Triclinic CdBiAsO5 from first principles

This crystal was built from MnBiAsO5 (P-1) by replacing Mn by Cd.

VASP relaxed the cell in HSE06, with PBE PAW potentials (O, As, Cd, Bi_d), a 520 eV cutoff, Gaussian smearing of 0.02 eV, 25% exact exchange screened at 0.2 1/Å, and energies, forces and stresses corrected to twice the k-points along each axis by r2SCAN's change. A copy was also relaxed with r2SCAN (VASP) and the machine-learned potential SevenNet-l3i5.

Computing times, on virtual CPUs of a shared Intel Xeon server
Method | k-points | One run
HSE06 (VASP) | 3×2×2 | 5.9 min on 16 CPUs
r2SCAN (VASP) | 5×4×4 | 4.3 min on 16 CPUs
SCAN+rVV10 (VASP) | 5×4×4 | 7.5 min on 4 CPUs
SevenNet-l3i5 | n/a | 1 s on 1 CPU
One run is the wall time to compute the 16-atom cell from scratch, at fixed geometry with those k-points, plus any analysis of its bands, orbitals and charges, which differs between methods. Semilocal runs correct the energies, forces and stresses of HSE06 (VASP) for a coarse k-mesh, and a single run's time leaves them out.

Spin-orbit coupling is left out of the properties listed below, though the crystal holds Bi. The HSE06 k-mesh is coarse, which can put its gap about 0.1 eV off.

Method | Band gap (eV) | Formation energy (eV/atom) | Volume per atom (Å³)
HSE06 | 4.52 | −1.342 | 14.92
r2SCAN | 3.58 | −1.465 | 14.59
SevenNet-l3i5 | n/a | n/a | 15.46

In HSE06 the gap is indirect.

The crystal is triclinic (P-1). Its primitive cell in POSCAR format:
CdBiAsO5
1.0
5.5368 0.0053 -0.0642
-2.3024 6.6419 0.039
-0.9057 -2.741 6.4967
O Cd As Bi
10 2 2 2
Direct
0.1129 0.3779 0.2875
0.8871 0.6221 0.7125
0.2067 0.725 0.1773
0.7933 0.275 0.8227
0.2537 0.042 0.0044
0.7463 0.958 0.9956
0.3747 0.3905 0.7407
0.6253 0.6095 0.2593
0.4391 0.7879 0.5812
0.5609 0.2121 0.4188
0.324 0.7046 0.8732
0.676 0.2954 0.1268
0.3507 0.6236 0.3272
0.6493 0.3764 0.6728
0.0969 0.0327 0.2535
0.9031 0.9673 0.7465

Cd has 6 O at 2.24 to 2.44 Å; Bi has 5 O at 2.09 to 2.38 Å; As has 4 O at 1.68 to 1.70 Å.